MgZn3W4N8 (C2/m)

MgZn3W4N8 was modelled from MgMoN2 (P63/mmc) by replacing Mo by W, then replacing 75% of the Mg by Zn in an ordered pattern.

We optimised the atoms and lattice with plane-wave r2SCAN in VASP, keeping the symmetry. We then ran G0W0@r2SCAN (VASP) on the result. For comparison we relaxed it with PBEsol (VASP).

Computing times, on virtual CPUs of a shared Intel Xeon server
Method | k-points | One run
r2SCAN (VASP) | 8×8×8 | 6.1 min on 16 CPUs
PBEsol (VASP) | 8×8×8 | 3.4 min on 8 CPUs
HSE06 (VASP) | 4×4×4 | 44 min on 16 CPUs
G0W0@r2SCAN (VASP) | 4×4×4 | 71 min on 16 CPUs
evGW0@r2SCAN (VASP) | 3×3×3 | 39 min on 16 CPUs
One run is the wall time to compute the 16-atom cell from scratch, at fixed geometry with those k-points, plus any analysis of its bands, orbitals and charges, which differs between methods.

The G0W0@r2SCAN k-mesh misses a band edge, which was reached by a step of 0.37 eV along the r2SCAN bands. Spin-orbit coupling is left out of the properties listed below, though the crystal holds W.

data_MgZn3W4N8
_symmetry_space_group_name_H-M 'C2/m'
_symmetry_Int_Tables_number 12
_cell_length_a 22.058
_cell_length_b 2.911
_cell_length_c 5.039
_cell_angle_alpha 90
_cell_angle_beta 103.18
_cell_angle_gamma 90
loop_
_atom_site_label
_atom_site_fract_x
_atom_site_fract_y
_atom_site_fract_z
N1 0.064 0 0.7315
N2 0.5634 0 0.2299
N3 0.3151 0 0.6483
N4 0.8149 0 0.1483
Zn1 0.25 0 0.25
Zn2 0 0.5 0.5
Mg1 0 0 0
W1 0.1242 0 0.4574
W2 0.3756 0 0.0418

Band gap (eV): r2SCAN gives 0.60, G0W0@r2SCAN gives 0.90, PBEsol gives 0.35
Formation energy (eV/atom): r2SCAN gives −0.599, PBEsol gives −0.594
Volume per atom (Å³): r2SCAN gives 9.85, PBEsol gives 9.75
Harmonic-mean hole mass (m_e): r2SCAN gives 0.57, PBEsol gives 0.58

In r2SCAN the gap is indirect; the valence edge is mainly W d and N p; the conduction edge is mainly W d and Zn s. The self-consistent evGW0@r2SCAN in the program VASP gives a band gap of 0.94 eV.

At 0 K, the machine-learned potential PET-OMAD-S finds no imaginary vibration in a supercell of 64 atoms.